Computed properties of Ti2IrPtCo2Cu2 (Pmmm)

This crystal was modelled from TiRhCoCu (Pmmm) by replacing Rh by Pt, then making a 1 + 1 superlattice of Pt and Ir (100) planes ({100} on the underlying tetragonal axes).

How was it computed?
PBEsol: plane-wave DFT (VASP), gave the structure
PET-OMat-S: machine-learned potential, relaxed for itself
OFR2: meta-GGA DFT (VASP), at the PBEsol geometry

Computing times, on virtual CPUs of a shared Intel Xeon server
Method | k-points | One run
PBEsol (VASP) | 10×9×5 | not given
OFR2 (VASP) | 10×9×5 | not given
r2SCAN (VASP) | 10×9×5 | not given
PET-OMat-S | n/a | under 1 s on 1 CPU
PBEsol+DMFT (w2dynamics) | 10×10×6 | 13 min on 16 CPUs
One run is the wall time to compute the 8-atom cell from scratch, at fixed geometry with those k-points, plus any analysis of its bands, orbitals and charges, which differs between methods. DMFT's k-points and times are for primitive cells, which can have fewer atoms, and one run covers its bands and all the iterations of its loop.

OFR2 is an orbital-free form of r2SCAN, made for metals, which takes the density's Laplacian in place of the kinetic energy density. The density of states is a broadened average over interpolated bands, and can be 20% or more from the value at the Fermi level itself. The spins were started parallel, and another order may lie lower. A review of the runs doubts the density of states, as the average over energy may be far from the value at the Fermi level itself, and can even change the other way.

Where are the atoms?
data_Ti2IrPtCo2Cu2
_symmetry_space_group_name_H-M 'Pmmm'
_symmetry_Int_Tables_number 47
_cell_length_a 3.729
_cell_length_b 3.814
_cell_length_c 7.078
_cell_angle_alpha 90
_cell_angle_beta 90
_cell_angle_gamma 90
loop_
_atom_site_label
_atom_site_fract_x
_atom_site_fract_y
_atom_site_fract_z
Ti1 0 0 0.2445
Co1 0.5 0 0
Co2 0.5 0 0.5
Cu1 0.5 0.5 0.2491
Ir1 0 0.5 0
Pt1 0 0.5 0.5

What does the calculation predict?
Property | Method and value
Formation energy (eV/atom) | PBEsol gives −0.460, PET-OMat-S gives −0.444
Spin moment per atom (μB) | PBEsol gives 0.02, OFR2 gives 0.04
Volume per atom (Å³) | PBEsol gives 12.58, PET-OMat-S gives 13.10
Bulk modulus (GPa) | PET-OMat-S gives 193
Density of states within 0.4 eV of E_F (states/eV per atom) | PBEsol gives 0.75, OFR2 gives 0.63

It has no band gap in PBEsol, and the states at the Fermi level are mainly Co d. Dynamical mean-field theory (PBEsol+DMFT in w2dynamics; U = 7.3 eV and J = 0.88 eV on Co d; U = 3.7 eV and J = 0.57 eV on Ti d) describes the paramagnet at 600 K. Such results depend on U and J. The paramagnet is a Fermi liquid. It has a mass enhancement of 1.4 and no large unscreened d moment.

What is known of its stability?
At 0 K, PET-OMat-S finds no imaginary vibration in a supercell of 32 atoms.